Relaxed structures: Mn2B

In Mn2B, a fraction x of the B atoms was replaced by C. Every composition used one cell of 12 atoms with 4 of these sites, and the atoms and the lattice relaxed.

Mn2B (I4/mcm), relaxed in HSE03:
{"group": "I4/mcm", "cell": {"a": 4.994, "c": 4.026}, "sites": [["B", "4a", 0, 0, 0.25], ["Mn", "8h", 0.1563, 0.3437, 0.5]]}

Mn8B3C (P422), relaxed in PBEsol:
{"group": "P422", "cell": {"a": 4.974, "c": 4.076}, "sites": [["B", "1a", 0, 0, 0], ["B", "1c", 0.5, 0.5, 0], ["B", "1d", 0.5, 0.5, 0.5], ["C", "1b", 0, 0, 0.5], ["Mn", "8p", 0.1579, 0.338, 0.7476]]}

Mn8B3C (P422), relaxed in HSE06:
{"group": "P422", "cell": {"a": 4.963, "c": 4.02}, "sites": [["B", "1a", 0, 0, 0], ["B", "1c", 0.5, 0.5, 0], ["B", "1d", 0.5, 0.5, 0.5], ["C", "1b", 0, 0, 0.5], ["Mn", "8p", 0.1555, 0.3409, 0.7477]]}

Mn4BC (I422), relaxed in PBEsol:
{"group": "I422", "cell": {"a": 4.882, "c": 4.201}, "sites": [["B", "2a", 0, 0, 0], ["C", "2b", 0, 0, 0.5], ["Mn", "8j", 0.166, 0.334, 0.75]]}

Mn4BC (I422), relaxed in HSE06:
{"group": "I422", "cell": {"a": 4.936, "c": 4.026}, "sites": [["B", "2b", 0, 0, 0.5], ["C", "2a", 0, 0, 0], ["Mn", "8j", 0.1589, 0.3411, 0.25]]}

Mn4BC (I422), relaxed in HSE03:
{"group": "I422", "cell": {"a": 4.933, "c": 4.041}, "sites": [["B", "2a", 0, 0, 0], ["C", "2b", 0, 0, 0.5], ["Mn", "8j", 0.1596, 0.3404, 0.75]]}

Mn8BC3 (P422), relaxed in PBEsol:
{"group": "P422", "cell": {"a": 4.793, "c": 4.34}, "sites": [["B", "1d", 0.5, 0.5, 0.5], ["C", "1a", 0, 0, 0], ["C", "1b", 0, 0, 0.5], ["C", "1c", 0.5, 0.5, 0], ["Mn", "8p", 0.1687, 0.3251, 0.7532]]}

Mn8BC3 (P422), relaxed in HSE06:
{"group": "P422", "cell": {"a": 4.754, "c": 4.349}, "sites": [["B", "1d", 0.5, 0.5, 0.5], ["C", "1a", 0, 0, 0], ["C", "1b", 0, 0, 0.5], ["C", "1c", 0.5, 0.5, 0], ["Mn", "8p", 0.1701, 0.3239, 0.7539]]}

Mn2C (I4/mcm), spin-polarized, relaxed in HSE03 (doubtful):
{"group": "I4/mcm", "cell": {"a": 5.05, "c": 5.17}, "sites": [["C", "4a", 0, 0, 0.25], ["Mn", "8h", 0.1898, 0.3102, 0]]}
